Relaxed structures: SrRuIr2Ga4

In SrRuIr2Ga4, one Ru atom in 4 was replaced by Co, Cu or Au. All runs used one cell of 32 atoms, in which the atoms and the lattice relaxed.

SrRuIr2Ga4 (R-3m), relaxed in r2SCAN+rVV10:
{"group": "R-3m", "cell": {"a": 4.201, "c": 27.39}, "sites": [["Ga", "6c", 0, 0, 0.1343], ["Ga", "6c", 0, 0, 0.4084], ["Ir", "6c", 0, 0, 0.2335], ["Ru", "3b", 0, 0, 0.5], ["Sr", "3a", 0, 0, 0]]}

Co substituting for Ru in SrRuIr2Ga4 (R-3m), 1 in 4, relaxed in r2SCAN:
{"group": "R-3m", "cell": {"a": 8.415, "c": 27.486}, "sites": [["Co", "3b", 0, 0, 0.5], ["Ga", "6c", 0, 0, 0.1348], ["Ga", "6c", 0, 0, 0.4106], ["Ga", "18h", 0.0013, 0.5006, 0.4088], ["Ga", "18h", 0.0026, 0.5013, 0.135], ["Ir", "6c", 0, 0, 0.2333], ["Ir", "18h", 0.001, 0.5005, 0.2325], ["Ru", "9d", 0, 0.5, 0.5], ["Sr", "3a", 0, 0, 0], ["Sr", "9e", 0, 0.5, 0]]}

Co substituting for Ru in SrRuIr2Ga4 (R-3m), 1 in 4, relaxed in PBEsol:
{"group": "R-3m", "cell": {"a": 8.398, "c": 27.106}, "sites": [["Co", "3b", 0, 0, 0.5], ["Ga", "6c", 0, 0, 0.1342], ["Ga", "6c", 0, 0, 0.4095], ["Ga", "18h", 0.0016, 0.5008, 0.4075], ["Ga", "18h", 0.0028, 0.5014, 0.1344], ["Ir", "6c", 0, 0, 0.2333], ["Ir", "18h", 0.0006, 0.5003, 0.2328], ["Ru", "9d", 0, 0.5, 0.5], ["Sr", "3a", 0, 0, 0], ["Sr", "9e", 0, 0.5, 0]]}

Co substituting for Ru in SrRuIr2Ga4 (R-3m), 1 in 4, relaxed in r2SCAN+rVV10:
{"group": "R-3m", "cell": {"a": 8.39, "c": 27.307}, "sites": [["Co", "3b", 0, 0, 0.5], ["Ga", "6c", 0, 0, 0.1346], ["Ga", "6c", 0, 0, 0.4102], ["Ga", "18h", 0.0013, 0.5006, 0.4083], ["Ga", "18h", 0.0027, 0.5014, 0.1348], ["Ir", "6c", 0, 0, 0.2334], ["Ir", "18h", 0.001, 0.5005, 0.2327], ["Ru", "9d", 0, 0.5, 0.5], ["Sr", "3a", 0, 0, 0], ["Sr", "9e", 0, 0.5, 0]]}

Cu substituting for Ru in SrRuIr2Ga4 (R-3m), 1 in 4, relaxed in r2SCAN:
{"group": "R-3m", "cell": {"a": 8.437, "c": 27.521}, "sites": [["Cu", "3b", 0, 0, 0.5], ["Ga", "6c", 0, 0, 0.1356], ["Ga", "6c", 0, 0, 0.4094], ["Ga", "18h", 0.0023, 0.5011, 0.4085], ["Ga", "18h", 0.0031, 0.5015, 0.8662], ["Ir", "6c", 0, 0, 0.2338], ["Ir", "18h", 0.0003, 0.5002, 0.768], ["Ru", "9d", 0, 0.5, 0.5], ["Sr", "3a", 0, 0, 0], ["Sr", "9e", 0, 0.5, 0]]}

Cu substituting for Ru in SrRuIr2Ga4 (R-3m), 1 in 4, relaxed in PBEsol:
{"group": "R-3m", "cell": {"a": 8.418, "c": 27.15}, "sites": [["Cu", "3b", 0, 0, 0.5], ["Ga", "6c", 0, 0, 0.135], ["Ga", "6c", 0, 0, 0.4079], ["Ga", "18h", 0.002, 0.501, 0.4072], ["Ga", "18h", 0.0028, 0.5014, 0.8668], ["Ir", "6c", 0, 0, 0.234], ["Ir", "18h", 0.0002, 0.5001, 0.7681], ["Ru", "9d", 0, 0.5, 0.5], ["Sr", "3a", 0, 0, 0], ["Sr", "9e", 0, 0.5, 0]]}

Cu substituting for Ru in SrRuIr2Ga4 (R-3m), 1 in 4, relaxed in r2SCAN+rVV10:
{"group": "R-3m", "cell": {"a": 8.413, "c": 27.332}, "sites": [["Cu", "3b", 0, 0, 0.5], ["Ga", "6c", 0, 0, 0.1354], ["Ga", "6c", 0, 0, 0.409], ["Ga", "18h", 0.0023, 0.5012, 0.408], ["Ga", "18h", 0.0028, 0.5014, 0.8664], ["Ir", "6c", 0, 0, 0.234], ["Ir", "18h", 0.0004, 0.5002, 0.7678], ["Ru", "9d", 0, 0.5, 0.5], ["Sr", "3a", 0, 0, 0], ["Sr", "9e", 0, 0.5, 0]]}

Au substituting for Ru in SrRuIr2Ga4 (R-3m), 1 in 4, relaxed in r2SCAN:
{"group": "R-3m", "cell": {"a": 8.463, "c": 27.631}, "sites": [["Au", "3b", 0, 0, 0.5], ["Ga", "6c", 0, 0, 0.135], ["Ga", "6c", 0, 0, 0.4057], ["Ga", "18h", 0.0007, 0.5004, 0.5914], ["Ga", "18h", 0.0105, 0.5053, 0.8677], ["Ir", "6c", 0, 0, 0.2349], ["Ir", "18h", 0.0001, 0.5001, 0.232], ["Ru", "9d", 0, 0.5, 0.5], ["Sr", "3a", 0, 0, 0], ["Sr", "9e", 0, 0.5, 0]]}

Au substituting for Ru in SrRuIr2Ga4 (R-3m), 1 in 4, relaxed in PBEsol:
{"group": "R-3m", "cell": {"a": 8.443, "c": 27.243}, "sites": [["Au", "3b", 0, 0, 0.5], ["Ga", "6c", 0, 0, 0.1346], ["Ga", "6c", 0, 0, 0.4042], ["Ga", "18h", 0.0011, 0.5006, 0.5927], ["Ga", "18h", 0.01, 0.505, 0.8681], ["Ir", "6c", 0, 0, 0.2353], ["Ir", "18h", 0.0004, 0.5002, 0.2319], ["Ru", "9d", 0, 0.5, 0.5], ["Sr", "3a", 0, 0, 0], ["Sr", "9e", 0, 0.5, 0]]}

Au substituting for Ru in SrRuIr2Ga4 (R-3m), 1 in 4, relaxed in r2SCAN+rVV10:
{"group": "R-3m", "cell": {"a": 8.438, "c": 27.437}, "sites": [["Au", "3b", 0, 0, 0.5], ["Ga", "6c", 0, 0, 0.1349], ["Ga", "6c", 0, 0, 0.4052], ["Ga", "18h", 0.0007, 0.5004, 0.5919], ["Ga", "18h", 0.0103, 0.5052, 0.8678], ["Ir", "6c", 0, 0, 0.2352], ["Ir", "18h", 0.0002, 0.5001, 0.2321], ["Ru", "9d", 0, 0.5, 0.5], ["Sr", "3a", 0, 0, 0], ["Sr", "9e", 0, 0.5, 0]]}
